Crystal record: NaCo2F7 (C2/c)

The starting structure is that of LiMn2F7 (C2/c), with Mn replaced by Co, and Li replaced by Na.

Method
VASP relaxed the atoms and the lattice in PBE+U, with PBE PAW potentials (F, Na_pv, Co), a 520 eV cutoff, Gaussian smearing of 0.05 eV, U = 3.32 eV on Co d and 5×5×4 k-points along the computed cell's own vectors. r2SCAN was run once at that geometry, with no U, from the same starting spins. The spins are collinear and spin–orbit coupling is left out, so no moment has an orbital part. An atom's moment is the part within a sphere round it, so the atoms' moments needn't add up to the cell's. In a test, such moments on V to Ni lay typically 0.2 to 0.4 μB from measured ordered moments. In a test, a search of spin orders like the one below ended with antiparallel spins for three in four known antiferromagnets, and with parallel ones for seven in eight ferromagnets.

Computing times, on virtual CPUs of a shared server
Method | k-points | Work | Runs | Total CPU time
PBE+U (VASP) | 5×5×4 | 1 cell of 20 atoms, relaxed | 18 | 42 h
r2SCAN (VASP) | 5×5×4 | 1 cell of 20 atoms, fixed geometry | 1 | 6.9 h
A total includes any relaxation, mostly from another method's geometry, and further runs for band edges, spin states, other properties or references, whose cells and meshes can differ.

The PBE+U formation energy is against the pure elements, each relaxed by the same method but with no U on Co. It includes the fitted corrections of Wang et al. (2021) that the Materials Project uses: −0.462 eV for each F and −1.638 eV for each Co. In a test on known compounds, such values lay typically 0.05 eV per atom from measured enthalpies, and over 0.18 in one case of ten. It doesn't show whether the crystal is stable against other compounds.

Structure
The crystal is monoclinic (C2/c). Its 20-atom cell in POSCAR format:
NaCo2F7
1.0
9.1267 -2.5187 0.3652
9.1267 2.5187 0.3652
0.2075 0 5.5074
F Na Co
14 2 4
Direct
0.3719 0.4813 0.0926
0.4813 0.3719 0.5926
0.8218 0.9256 0.0162
0.9256 0.8218 0.5162
0.4372 0.1746 0.341
0.1746 0.4372 0.841
0.8254 0.5628 0.159
0.5628 0.8254 0.659
0.0744 0.1782 0.4838
0.1782 0.0744 0.9838
0.5187 0.6281 0.4074
0.6281 0.5187 0.9074
0.1305 0.8695 0.75
0.8695 0.1305 0.25
0.5 0 0
0 0.5 0.5
0.1571 0.646 0.8057
0.646 0.1571 0.3057
0.354 0.8429 0.6943
0.8429 0.354 0.1943

Spin moments in μB, in the same order of atoms:
PBE+U: 0.00 0.00 0.01 −0.01 −0.18 0.18 0.18 −0.18 −0.01 0.01 0.00 0.00 0.00 0.00 0.00 0.00 3.23 −3.23 −3.23 3.23
r2SCAN: 0.01 −0.01 0.01 −0.01 −0.19 0.19 0.19 −0.19 −0.01 0.01 −0.01 0.01 0.00 0.00 0.00 0.00 3.19 −3.19 −3.19 3.19

Results
Net spin moment of the 20-atom cell: PBE+U gives 0.00 μB, r2SCAN gives 0.00 μB
Formation energy: PBE+U gives −2.388 eV/atom
Volume: PBE+U gives 12.64 Å³ per atom

In PBE+U the state given has antiparallel spins that cancel, and a gap at the computed k-points. Its spins started with sizes of 4 μB on Co. The crystal was first relaxed from a start with parallel spins, and two other patterns of signs were then tried at that geometry. The lower lay 97 meV per atom of Co below the first state, so it was relaxed in its turn and is the one given. The first had parallel spins, with a net moment of 16.00 μB for this cell. An order that wasn't tried may lie lower. The same was done from low starting moments on Co, which ended 131 meV per atom higher, with no moment on Co. The relaxation kept the symmetry of the atoms and their starting spins. Any distortions of under 0.02 Å were then averaged out.